Relaxed structures: PdSeO3

Sheets with different numbers of (001) layers were taken from layered PdSeO3, stacked as in the bulk. Each sheet stands free in vacuum, and its atoms and in-plane lattice relaxed.

PdSeO3 (C2/m), relaxed in rVV10:
{"group": "C2/m", "cell": {"a": 7.436, "b": 7.054, "c": 6.913, "beta": 122.49}, "sites": [["O", "4i", 0.2435, 0.5, 0.847], ["O", "8j", 0.0321, 0.1981, 0.298], ["Pd", "4e", 0.25, 0.25, 0], ["Se", "4i", 0.1923, 0, 0.3784]]}

A sheet of PdSeO3 (C2/m), 1 layer, relaxed in rVV10:
10
Lattice="4.8669 0.419 0 0.1617 4.8822 0 0 0 17.4131" pbc="T T F"
Se 0.183 4.862 6.461
O 0.309 1.63 6.84
O 3.417 4.906 6.84
O 1.048 4.041 7.861
Pd 2.433 0.209 8.707
Pd 0.081 2.441 8.707
O 3.981 1.26 9.552
O 1.611 0.395 10.573
O 4.719 3.671 10.573
Se 4.846 0.439 10.952

A sheet of PdSeO3 (C2/m), 1 layer, relaxed in r2SCAN+rVV10:
10
Lattice="4.7536 0.4461 0 0.1947 4.7705 0 0 0 17.4131" pbc="T T F"
Se 0.224 4.742 6.495
O 0.299 1.589 6.868
O 3.377 4.834 6.868
O 1.042 3.966 7.88
Pd 2.377 0.223 8.707
Pd 0.097 2.385 8.707
O 3.906 1.25 9.533
O 1.571 0.382 10.545
O 4.65 3.627 10.545
Se 4.724 0.474 10.919

A sheet of PdSeO3 (C2/m), 2 layers, relaxed in rVV10:
20
Lattice="4.9461 0.2649 0 0.0036 4.9532 0 0 0 23.2444" pbc="T T F"
Se 4.92 0.29 6.293
O 0.27 1.67 6.681
O 3.296 4.86 6.681
O 0.857 4.144 7.673
Pd 2.434 0.171 8.52
Pd 4.907 2.778 8.52
O 4.003 1.159 9.384
O 1.57 0.434 10.349
O 4.6 3.627 10.349
Se 4.893 0.316 10.773
Se 2.525 2.562 12.471
O 0.901 2.179 12.896
O 2.821 4.204 12.896
O 3.414 1.718 13.86
Pd 0.037 2.441 14.725
Pd 2.514 5.053 14.725
O 1.618 3.422 15.572
O 2.201 0.942 16.563
O 4.125 2.971 16.563
Se 2.497 2.588 16.952

A sheet of PdSeO3 (C2/m), 2 layers, relaxed in r2SCAN+rVV10:
20
Lattice="4.7827 0.3811 0 0.1283 4.7961 0 0 0 23.2444" pbc="T T F"
Se 0.136 4.788 6.256
O 0.28 1.608 6.633
O 3.32 4.813 6.633
O 0.958 4.009 7.636
Pd 2.374 0.208 8.463
Pd 4.828 2.796 8.463
O 3.912 1.207 9.301
O 1.554 0.397 10.288
O 4.597 3.605 10.288
Se 4.738 0.423 10.688
Se 2.496 2.55 12.557
O 0.898 2.195 12.956
O 2.766 4.165 12.956
O 3.322 1.766 13.944
Pd 0.078 2.384 14.781
Pd 2.535 4.974 14.781
O 1.622 3.379 15.609
O 2.172 0.984 16.611
O 4.043 2.956 16.611
Se 2.444 2.6 16.988

A sheet of PdSeO3 (C2/m), 3 layers, relaxed in rVV10:
30
Lattice="4.984 0.1998 0 -0.0634 4.9876 0 0 0 29.0757" pbc="T T F"
Se 4.926 0.254 6.19
O 0.243 1.699 6.582
O 3.237 4.855 6.582
O 0.768 4.199 7.558
Pd 2.425 0.165 8.406
Pd 4.883 2.757 8.406
O 4.005 1.128 9.272
O 1.542 0.462 10.22
O 4.541 3.623 10.22
Se 4.904 0.276 10.651
Se 2.472 2.582 12.293
O 0.852 2.197 12.728
O 2.772 4.221 12.728
O 3.372 1.729 13.668
Pd 2.488 0.104 14.538
Pd 4.948 2.697 14.538
O 1.541 3.466 15.408
O 2.141 0.973 16.348
O 4.061 2.998 16.348
Se 2.441 2.612 16.783
Se 0.009 4.919 18.425
O 0.372 1.572 18.856
O 3.371 4.733 18.856
O 0.908 4.067 19.804
Pd 0.03 2.437 20.67
Pd 2.488 5.029 20.67
O 4.145 0.996 21.518
O 1.676 0.339 22.494
O 4.67 3.496 22.494
Se -0.013 4.94 22.886

A sheet of PdSeO3 (C2/m), 3 layers, relaxed in r2SCAN+rVV10:
30
Lattice="4.7953 0.3557 0 0.1023 4.8074 0 0 0 29.0757" pbc="T T F"
Se 4.773 0.377 6.043
O 0.25 1.637 6.421
O 3.276 4.827 6.421
O 0.903 4.048 7.421
Pd 2.352 0.223 8.247
Pd 4.799 2.803 8.247
O 3.896 1.209 9.085
O 1.526 0.423 10.069
O 4.556 3.617 10.069
Se 4.724 0.423 10.47
Se 2.471 2.56 12.316
O 0.874 2.205 12.718
O 2.742 4.174 12.718
O 3.299 1.775 13.699
Pd 2.394 0.181 14.538
Pd 4.843 2.763 14.538
O 1.592 3.395 15.376
O 2.149 0.996 16.358
O 4.016 2.965 16.358
Se 2.419 2.61 16.76
Se 0.166 4.747 18.606
O 0.335 1.553 19.007
O 3.364 4.747 19.007
O 0.994 3.961 19.99
Pd 0.091 2.367 20.828
Pd 2.539 4.947 20.828
O 3.988 1.122 21.655
O 1.614 0.343 22.655
O 4.64 3.533 22.655
Se 0.118 4.793 23.032
